Crystal record: WSi3C4 (Cm)

The starting structure is that of SiC (F-43m), with 1/4 of the Si replaced by W in one ordered arrangement.

VASP relaxed the cell in r2SCAN, with PBE PAW potentials (C, Si, W_sv), a 520 eV cutoff, Gaussian smearing of 0.1 eV. That geometry also served for SG4 (VASP). A copy was also relaxed with PBEsol (GPAW) and the machine-learned potential PET-OMAD-S.

Computing times, on virtual CPUs of a shared AMD EPYC server
Method | k-points | One run
r2SCAN (VASP) | 13×13×7 | not given
r2SCAN (GPAW) | 13×13×7 | 9.5 min on 8 CPUs
PBEsol (GPAW) | 13×13×7 | 5.1 min on 6 CPUs
SG4 (VASP) | 13×13×7 | not given
PET-OMAD-S | n/a | under 1 s on 1 CPU
One run is the wall time to compute the 8-atom cell from scratch, at fixed geometry with those k-points, plus any analysis of its bands, orbitals and charges, which differs between methods.

The formation energy's elemental references include diamond-cubic C. SG4 is a GGA for solids, built on the semiclassical atom's expansion to fourth order. The density of states is a broadened average over interpolated bands, and can be 20% or more from the value at the Fermi level itself.

The crystal is monoclinic (Cm). Its primitive cell in extended XYZ format, in Å:
8
Lattice="5.2964 -1.5301 0.0628 5.2964 1.5301 0.0628 -0.8982 0 5.4486" pbc="T T T"
C 0.088 0 0.12
C 7.77 0 1.5
C 4.929 0 2.674
C 1.808 0 4.132
Si 6.77 0 3.16
Si 1.931 0 0.438
Si 9.663 0 1.815
W 3.845 0 4.339

At 0 K, PET-OMAD-S finds a vibration that is very soft or unstable. In r2SCAN it is unstable against its elements.

Formation energy (eV/atom): r2SCAN gives 0.095, PBEsol gives 0.176, PET-OMAD-S gives 0.153
Volume per atom (Å³): r2SCAN gives 11.06, PBEsol gives 11.06, PET-OMAD-S gives 11.01
Bulk modulus (GPa): PET-OMAD-S gives 212
Density of states at E_F (states/eV per atom): r2SCAN gives 0.27, PBEsol gives 0.33, SG4 gives 0.37

It has no band gap in r2SCAN, and the states at the Fermi level are mainly W d.